Relaxed structures: Mg3AuZn8

The amount of Ga in Mg3AuZn8 was varied, by putting it in place of one Zn atom (site 2 of 4) in cells of 48 and 12 atoms. In each cell the atoms and the lattice relaxed.

Mg3AuZn8 (R3m), relaxed in PBEsol:
{"group": "R3m", "cell": {"a": 5.08, "c": 24.87}, "sites": [["Au", "3a", 0, 0, 0.628], ["Mg", "3a", 0, 0, 0.0005], ["Mg", "3a", 0, 0, 0.1265], ["Mg", "3a", 0, 0, 0.5057], ["Zn", "3a", 0, 0, 0.315], ["Zn", "3a", 0, 0, 0.815], ["Zn", "9b", 0, 0.5, 0.5653], ["Zn", "9b", 0.0001, 0.5001, 0.0646]]}

Mg3AuZn8 (R3m), relaxed in r2SCAN+SOC:
{"group": "R3m", "cell": {"a": 5.094, "c": 24.954}, "sites": [["Au", "3a", 0, 0, 0.6279], ["Mg", "3a", 0, 0, 0.0005], ["Mg", "3a", 0, 0, 0.1265], ["Mg", "3a", 0, 0, 0.5057], ["Zn", "3a", 0, 0, 0.315], ["Zn", "3a", 0, 0, 0.815], ["Zn", "9b", 0, 0.5, 0.5653], ["Zn", "9b", 0.0002, 0.5001, 0.0646]]}

Mg3AuZn8 (R3m), relaxed in HISS:
{"group": "R3m", "cell": {"a": 5.149, "c": 25.145}, "sites": [["Au", "3a", 0, 0, 0.6277], ["Mg", "3a", 0, 0, 0.0008], ["Mg", "3a", 0, 0, 0.1266], ["Mg", "3a", 0, 0, 0.5056], ["Zn", "3a", 0, 0, 0.3151], ["Zn", "3a", 0, 0, 0.815], ["Zn", "9b", 0.0002, 0.5001, 0.5654], ["Zn", "9b", 0.1668, 0.3336, 0.3978]]}

Mg3AuZn8 (R3m), relaxed in HSE06:
{"group": "R3m", "cell": {"a": 5.169, "c": 25.249}, "sites": [["Au", "3a", 0, 0, 0.3722], ["Mg", "3a", 0, 0, 0.4943], ["Mg", "3a", 0, 0, 0.8734], ["Mg", "3a", 0, 0, 0.9993], ["Zn", "3a", 0, 0, 0.185], ["Zn", "3a", 0, 0, 0.685], ["Zn", "9b", 0.0001, 0.5001, 0.9355], ["Zn", "9b", 0.1667, 0.3335, 0.768]]}

Ga substituting for Zn (site 2 of 4) in Mg3AuZn8 (R3m), 3.12% Ga, relaxed in r2SCAN:
{"group": "R3m", "cell": {"a": 10.208, "c": 24.986}, "sites": [["Au", "3a", 0, 0, 0.3731], ["Au", "9b", 0.0025, 0.5012, 0.373], ["Ga", "3a", 0, 0, 0.1845], ["Mg", "3a", 0, 0, 0.4945], ["Mg", "3a", 0, 0, 0.8733], ["Mg", "3a", 0, 0, 0.9988], ["Mg", "9b", 0.0012, 0.5006, 0.4941], ["Mg", "9b", 0.1671, 0.3342, 0.3326], ["Mg", "9b", 0.1676, 0.3352, 0.207], ["Zn", "3a", 0, 0, 0.6849], ["Zn", "9b", 0, 0.5, 0.6848], ["Zn", "9b", 0.0002, 0.5001, 0.1849], ["Zn", "9b", 0.0832, 0.1664, 0.6021], ["Zn", "9b", 0.0835, 0.1669, 0.1], ["Zn", "9b", 0.1666, 0.0833, 0.7681], ["Zn", "9b", 0.1669, 0.0835, 0.2697], ["Zn", "18c", 0.0002, 0.2502, 0.9352], ["Zn", "18c", 0.0837, 0.4169, 0.1016]]}

Ga substituting for Zn (site 2 of 4) in Mg3AuZn8 (R3m), 3.12% Ga, relaxed in PBEsol:
{"group": "R3m", "cell": {"a": 10.165, "c": 24.933}, "sites": [["Au", "3a", 0, 0, 0.6271], ["Au", "9b", 0.1677, 0.3355, 0.9608], ["Ga", "3a", 0, 0, 0.8154], ["Mg", "3a", 0, 0, 0.0011], ["Mg", "3a", 0, 0, 0.1266], ["Mg", "3a", 0, 0, 0.5056], ["Mg", "9b", 0.0009, 0.5004, 0.0006], ["Mg", "9b", 0.0018, 0.5009, 0.1263], ["Mg", "9b", 0.1673, 0.3346, 0.8393], ["Zn", "3a", 0, 0, 0.315], ["Zn", "9b", 0.0833, 0.1667, 0.2321], ["Zn", "9b", 0.0834, 0.1669, 0.7301], ["Zn", "9b", 0.1665, 0.0832, 0.3978], ["Zn", "9b", 0.1667, 0.3334, 0.6484], ["Zn", "9b", 0.1667, 0.3335, 0.1484], ["Zn", "9b", 0.1669, 0.0834, 0.9], ["Zn", "18c", 0.0001, 0.2498, 0.5652], ["Zn", "18c", 0.0833, 0.4166, 0.7313]]}

Ga substituting for Zn (site 2 of 4) in Mg3AuZn8 (R3m), 3.12% Ga, relaxed in r2SCAN+SOC:
{"group": "R3m", "cell": {"a": 10.2, "c": 24.974}, "sites": [["Au", "3a", 0, 0, 0.3729], ["Au", "9b", 0.0025, 0.5012, 0.3729], ["Ga", "3a", 0, 0, 0.1845], ["Mg", "3a", 0, 0, 0.4944], ["Mg", "3a", 0, 0, 0.8734], ["Mg", "3a", 0, 0, 0.9988], ["Mg", "9b", 0.0012, 0.5006, 0.494], ["Mg", "9b", 0.1671, 0.3342, 0.3326], ["Mg", "9b", 0.1676, 0.3351, 0.2071], ["Zn", "3a", 0, 0, 0.6849], ["Zn", "9b", 0.0002, 0.5001, 0.185], ["Zn", "9b", 0.0832, 0.1665, 0.6022], ["Zn", "9b", 0.0834, 0.1668, 0.0999], ["Zn", "9b", 0.1667, 0.3334, 0.0182], ["Zn", "9b", 0.1667, 0.0834, 0.768], ["Zn", "9b", 0.1669, 0.0835, 0.2698], ["Zn", "18c", 0.0001, 0.2501, 0.9353], ["Zn", "18c", 0.0837, 0.4169, 0.1015]]}

Ga substituting for Zn (site 2 of 4) in Mg3AuZn8 (R3m), 3.12% Ga, relaxed in HSE06:
{"group": "R3m", "cell": {"a": 10.347, "c": 25.273}, "sites": [["Au", "3a", 0, 0, 0.3731], ["Au", "9b", 0.0026, 0.5013, 0.3735], ["Ga", "3a", 0, 0, 0.1846], ["Mg", "3a", 0, 0, 0.4945], ["Mg", "3a", 0, 0, 0.8733], ["Mg", "3a", 0, 0, 0.9987], ["Mg", "9b", 0.0009, 0.5005, 0.4941], ["Mg", "9b", 0.1672, 0.3344, 0.3324], ["Mg", "9b", 0.1675, 0.335, 0.207], ["Zn", "3a", 0, 0, 0.6849], ["Zn", "9b", 0.0002, 0.5001, 0.1849], ["Zn", "9b", 0.0833, 0.1665, 0.6023], ["Zn", "9b", 0.0833, 0.1667, 0.1], ["Zn", "9b", 0.1667, 0.0833, 0.7678], ["Zn", "9b", 0.1667, 0.3334, 0.0181], ["Zn", "9b", 0.1667, 0.0833, 0.2697], ["Zn", "18c", 0.0833, 0.4165, 0.6021], ["Zn", "18c", 0.0836, 0.4169, 0.1014]]}

Ga substituting for Zn (site 2 of 4) in Mg3AuZn8 (R3m), 12.5% Ga, relaxed in r2SCAN:
12
Lattice="-5.1112 0 0 2.5556 -4.4264 0 2.5556 1.4755 8.4089" pbc="T T T"
Zn 0 -2.951 0.455
Au -2.556 -1.475 1.054
Zn -1.273 -3.686 2.523
Zn 1.273 -3.686 2.523
Zn 0 -1.481 2.523
Mg -2.556 -1.475 4.054
Ga 0 0 4.651
Mg 0 -2.951 5.24
Zn 2.556 -2.944 6.797
Zn -1.284 -0.741 6.797
Zn 1.284 -0.741 6.797
Mg 0 -2.951 8.376

Ga substituting for Zn (site 2 of 4) in Mg3AuZn8 (R3m), 12.5% Ga, relaxed in PBEsol:
12
Lattice="-5.0911 0 0 2.5456 -4.4091 0 2.5456 1.4697 8.4002" pbc="T T T"
Zn 0 -2.939 0.458
Au -2.546 -1.47 1.031
Zn -1.269 -3.672 2.519
Zn 1.269 -3.672 2.519
Zn 0 -1.474 2.519
Mg -2.546 -1.47 4.042
Ga 0 0 4.649
Mg 0 -2.939 5.236
Zn 2.546 -2.934 6.797
Zn -1.278 -0.738 6.797
Zn 1.278 -0.738 6.797
Mg 0 -2.939 8.374

Ga substituting for Zn (site 2 of 4) in Mg3AuZn8 (R3m), 12.5% Ga, relaxed in r2SCAN+SOC:
12
Lattice="-5.1056 0 0 2.5528 -4.4216 0 2.5528 1.4739 8.4155" pbc="T T T"
Zn 0 -2.948 0.455
Au -2.553 -1.474 1.061
Zn -1.272 -3.682 2.522
Zn 1.272 -3.682 2.522
Zn 0 -1.479 2.522
Mg -2.553 -1.474 4.053
Ga 0 0 4.653
Mg 0 -2.948 5.245
Zn 2.553 -2.941 6.805
Zn -1.282 -0.74 6.805
Zn 1.282 -0.74 6.805
Mg 0 -2.948 8.383

Ga substituting for Zn (site 2 of 4) in Mg3AuZn8 (R3m), 12.5% Ga, relaxed in HISS:
12
Lattice="-5.1607 0 0 2.5803 -4.4693 0 2.5803 1.4898 8.449" pbc="T T T"
Zn 0 -2.98 0.455
Au -2.58 -1.49 1.077
Zn -1.286 -3.722 2.534
Zn 1.286 -3.722 2.534
Zn 0 -1.494 2.534
Mg -2.58 -1.49 4.082
Ga 0 0 4.675
Mg 0 -2.98 5.258
Zn 2.58 -2.974 6.827
Zn -1.295 -0.748 6.827
Zn 1.295 -0.748 6.827
Mg 0 -2.98 8.408

Ga substituting for Zn (site 2 of 4) in Mg3AuZn8 (R3m), 12.5% Ga, relaxed in HSE06:
12
Lattice="-5.1808 0 0 2.5904 -4.4867 0 2.5904 1.4956 8.4979" pbc="T T T"
Zn 0 -2.991 0.457
Au -2.59 -1.496 1.093
Zn -1.291 -3.737 2.546
Zn 1.291 -3.737 2.546
Zn 0 -1.5 2.546
Mg -2.59 -1.496 4.102
Ga 0 0 4.7
Mg 0 -2.991 5.287
Zn 2.59 -2.986 6.868
Zn -1.3 -0.75 6.868
Zn 1.3 -0.75 6.868
Mg 0 -2.991 8.458
